Relaxed structures: Ge2Bi2STe4

One point defect at a time was put into Ge2Bi2STe4: Bi-on-Ge antisite (next to 3 S); Te vacancy (next to 3 Bi). The perfect cell has 36 atoms. Its lattice was held, and the atoms relaxed.

A neutral Bi-on-Ge antisite (next to 3 S) in Ge2Bi2STe4 (R3m), 36-atom cell, relaxed in r2SCAN+rVV10:
{"group": "R3m", "cell": {"a": 8.371, "c": 53.151}, "sites": [["Bi", "3a", 0, 0, 0.0794], ["Bi", "3a", 0, 0, 0.3113], ["Bi", "3a", 0, 0, 0.8971], ["Bi", "9b", 0.1676, 0.3353, 0.6464], ["Bi", "9b", 0.1677, 0.3354, 0.2324], ["Ge", "3a", 0, 0, 0.4889], ["Ge", "9b", 0.1679, 0.3359, 0.8236], ["Ge", "9b", 0.1695, 0.339, 0.422], ["S", "3a", 0, 0, 0.4035], ["S", "9b", 0.0418, 0.5209, 0.4017], ["Te", "3a", 0, 0, 0.0155], ["Te", "3a", 0, 0, 0.1977], ["Te", "3a", 0, 0, 0.6062], ["Te", "3a", 0, 0, 0.7973], ["Te", "9b", 0.0024, 0.5012, 0.1962], ["Te", "9b", 0.0025, 0.5012, 0.6036], ["Te", "9b", 0.0044, 0.5022, 0.0125], ["Te", "9b", 0.0047, 0.5023, 0.7959]]}

A neutral Bi-on-Ge antisite (next to 3 S) in Ge2Bi2STe4 (R3m), 36-atom cell, relaxed in rVV10:
{"group": "R3m", "cell": {"a": 8.561, "c": 53.828}, "sites": [["Bi", "3a", 0, 0, 0.3985], ["Bi", "3a", 0, 0, 0.5817], ["Bi", "3a", 0, 0, 0.8125], ["Bi", "9b", 0.0012, 0.5006, 0.8136], ["Bi", "9b", 0.1667, 0.3334, 0.733], ["Ge", "3a", 0, 0, 0.9893], ["Ge", "9b", 0.0002, 0.5001, 0.9902], ["Ge", "9b", 0.1669, 0.3338, 0.9201], ["S", "3a", 0, 0, 0.9012], ["S", "9b", 0.0296, 0.5148, 0.9001], ["Te", "3a", 0, 0, 0.1055], ["Te", "3a", 0, 0, 0.2964], ["Te", "3a", 0, 0, 0.5141], ["Te", "3a", 0, 0, 0.698], ["Te", "9b", 0.0019, 0.501, 0.1044], ["Te", "9b", 0.0022, 0.5011, 0.6971], ["Te", "9b", 0.0037, 0.5018, 0.5134], ["Te", "9b", 0.0037, 0.5018, 0.2958]]}

A neutral Te vacancy (next to 3 Bi) in Ge2Bi2STe4 (R3m), 36-atom cell, relaxed in r2SCAN+rVV10:
{"group": "R3m", "cell": {"a": 8.371, "c": 53.151}, "sites": [["Bi", "3a", 0, 0, 0.3138], ["Bi", "3a", 0, 0, 0.8996], ["Bi", "9b", 0.1693, 0.3386, 0.232], ["Bi", "9b", 0.1762, 0.3525, 0.6461], ["Ge", "3a", 0, 0, 0.0861], ["Ge", "3a", 0, 0, 0.4899], ["Ge", "9b", 0.0003, 0.5002, 0.4892], ["Ge", "9b", 0.0017, 0.5009, 0.0863], ["S", "3a", 0, 0, 0.4017], ["S", "9b", 0.1689, 0.3378, 0.735], ["Te", "3a", 0, 0, 0.198], ["Te", "3a", 0, 0, 0.6083], ["Te", "3a", 0, 0, 0.7956], ["Te", "9b", 0.1674, 0.3348, 0.1292], ["Te", "9b", 0.1677, 0.3355, 0.9375], ["Te", "9b", 0.1679, 0.3358, 0.5302], ["Te", "9b", 0.1684, 0.3368, 0.3456]]}

A neutral Te vacancy (next to 3 Bi) in Ge2Bi2STe4 (R3m), 36-atom cell, relaxed in rVV10:
{"group": "R3m", "cell": {"a": 8.561, "c": 53.828}, "sites": [["Bi", "3a", 0, 0, 0.4006], ["Bi", "3a", 0, 0, 0.8146], ["Bi", "9b", 0.1691, 0.3382, 0.7331], ["Bi", "9b", 0.1763, 0.3526, 0.1474], ["Ge", "3a", 0, 0, 0.5836], ["Ge", "3a", 0, 0, 0.9895], ["Ge", "9b", 0.0001, 0.5001, 0.9889], ["Ge", "9b", 0.0004, 0.5002, 0.5843], ["S", "3a", 0, 0, 0.8999], ["S", "9b", 0.1678, 0.3356, 0.2327], ["Te", "3a", 0, 0, 0.1096], ["Te", "3a", 0, 0, 0.2952], ["Te", "3a", 0, 0, 0.6992], ["Te", "9b", 0.1674, 0.3348, 0.6287], ["Te", "9b", 0.1676, 0.3352, 0.4383], ["Te", "9b", 0.1678, 0.3356, 0.8467], ["Te", "9b", 0.168, 0.336, 0.0313]]}
